Relaxed structures: NbMo6

Biaxial strain was applied to NbMo6 in the (0001) plane. Positive strain is tensile. Indices refer to the conventional cell of the ordered crystal (R-3m). On the cubic axes of the simpler crystal in which Nb and Mo aren't told apart, (0001) is of the type {111}. The atoms and the rest of the lattice relaxed, so that the only stress is the imposed one.

NbMo6 (R-3m), relaxed in PBEsol (VASP):
{"group": "R-3m", "cell": {"a": 4.453, "c": 19.088}, "sites": [["Mo", "6c", 0, 0, 0.1439], ["Mo", "6c", 0, 0, 0.2846], ["Mo", "6c", 0, 0, 0.4288], ["Nb", "3a", 0, 0, 0]]}

NbMo6 (R-3m), -1.2% biaxial strain in the (0001) plane, relaxed in r2SCAN (VASP):
{"group": "R-3m", "cell": {"a": 4.433, "c": 19.475}, "sites": [["Mo", "6c", 0, 0, 0.1439], ["Mo", "6c", 0, 0, 0.2846], ["Mo", "6c", 0, 0, 0.4287], ["Nb", "3a", 0, 0, 0]]}

NbMo6 (R-3m), -1.2% biaxial strain in the (0001) plane, relaxed in PBEsol (VASP):
{"group": "R-3m", "cell": {"a": 4.399, "c": 19.332}, "sites": [["Mo", "6c", 0, 0, 0.1438], ["Mo", "6c", 0, 0, 0.2846], ["Mo", "6c", 0, 0, 0.4287], ["Nb", "3a", 0, 0, 0]]}

NbMo6 (R-3m), +1.2% biaxial strain in the (0001) plane, relaxed in r2SCAN (VASP):
{"group": "R-3m", "cell": {"a": 4.541, "c": 19.011}, "sites": [["Mo", "6c", 0, 0, 0.1441], ["Mo", "6c", 0, 0, 0.2845], ["Mo", "6c", 0, 0, 0.4287], ["Nb", "3a", 0, 0, 0]]}

NbMo6 (R-3m), +1.2% biaxial strain in the (0001) plane, relaxed in PBEsol (VASP):
{"group": "R-3m", "cell": {"a": 4.506, "c": 18.87}, "sites": [["Mo", "6c", 0, 0, 0.144], ["Mo", "6c", 0, 0, 0.2846], ["Mo", "6c", 0, 0, 0.4288], ["Nb", "3a", 0, 0, 0]]}

NbMo6 (R-3m), +2.4% biaxial strain in the (0001) plane, relaxed in r2SCAN (VASP):
{"group": "R-3m", "cell": {"a": 4.594, "c": 18.816}, "sites": [["Mo", "6c", 0, 0, 0.1441], ["Mo", "6c", 0, 0, 0.2846], ["Mo", "6c", 0, 0, 0.4287], ["Nb", "3a", 0, 0, 0]]}

NbMo6 (R-3m), +2.4% biaxial strain in the (0001) plane, relaxed in PBEsol (VASP):
{"group": "R-3m", "cell": {"a": 4.56, "c": 18.675}, "sites": [["Mo", "6c", 0, 0, 0.144], ["Mo", "6c", 0, 0, 0.2847], ["Mo", "6c", 0, 0, 0.4287], ["Nb", "3a", 0, 0, 0]]}

NbMo6 (R-3m), +2.4% biaxial strain in the (0001) plane, other dimensions held, relaxed in r2SCAN (VASP):
{"group": "R-3m", "cell": {"a": 4.594, "c": 19.231}, "sites": [["Mo", "6c", 0, 0, 0.1442], ["Mo", "6c", 0, 0, 0.2844], ["Mo", "6c", 0, 0, 0.4287], ["Nb", "3a", 0, 0, 0]]}

NbMo6 (R-3m), +2.4% biaxial strain in the (0001) plane, other dimensions held, relaxed in PBEsol (VASP):
{"group": "R-3m", "cell": {"a": 4.56, "c": 19.088}, "sites": [["Mo", "6c", 0, 0, 0.1441], ["Mo", "6c", 0, 0, 0.2845], ["Mo", "6c", 0, 0, 0.4288], ["Nb", "3a", 0, 0, 0]]}
